Computed properties of CrZn2Te3 (Imm2)

CrZn2Te3 was modelled from MnZn2Te3 (Imm2; itself made from ZnTe by substitution) by replacing Mn by Cr.

Method
VASP relaxed the cell in PBE, with PBE PAW potentials (Cr_pv, Zn, Te), a 500 eV cutoff, Gaussian smearing of 0.1 eV. A copy was also relaxed with the machine-learned potential MACE-MPA-0.

Computing times, on virtual CPUs of a shared server
Method | k-points | One run
PBE (VASP) | 8×8×8 | 3 min on 8 CPUs
MACE-MPA-0 | n/a | under 1 s on 1 CPU
One run is the wall time to compute the 6-atom cell from scratch, at fixed geometry with those k-points, plus any analysis of its bands, orbitals and charges, which differs between methods.

The density of states is a broadened average over interpolated bands, and can be 20% or more from the value at the Fermi level itself. The spins were started parallel, and another order may lie lower.

Structure
data_CrZn2Te3
_symmetry_space_group_name_H-M 'Imm2'
_symmetry_Int_Tables_number 44
_cell_length_a 4.33
_cell_length_b 13.208
_cell_length_c 6.269
_cell_angle_alpha 90
_cell_angle_beta 90
_cell_angle_gamma 90
loop_
_atom_site_label
_atom_site_fract_x
_atom_site_fract_y
_atom_site_fract_z
Cr1 0 0 0.498
Zn1 0 0.331 0.5021
Te1 0.5 0 0.2442
Te2 0 0.1669 0.7519

Stability
At 0 K, MACE-MPA-0 finds no imaginary vibration in a supercell of 24 atoms.

Properties
Property | Method and value
Formation energy (eV/atom) | PBE gives −0.227, MACE-MPA-0 gives −0.271
Spin moment per atom (μB) | PBE gives 0.67
Volume per atom (Å³) | PBE gives 29.88, MACE-MPA-0 gives 30.64
Bulk modulus (GPa) | MACE-MPA-0 gives 40
Density of states at E_F (states/eV per atom) | PBE gives 0.42

It has no band gap in PBE, and the states at the Fermi level are mainly Cr d and Te p.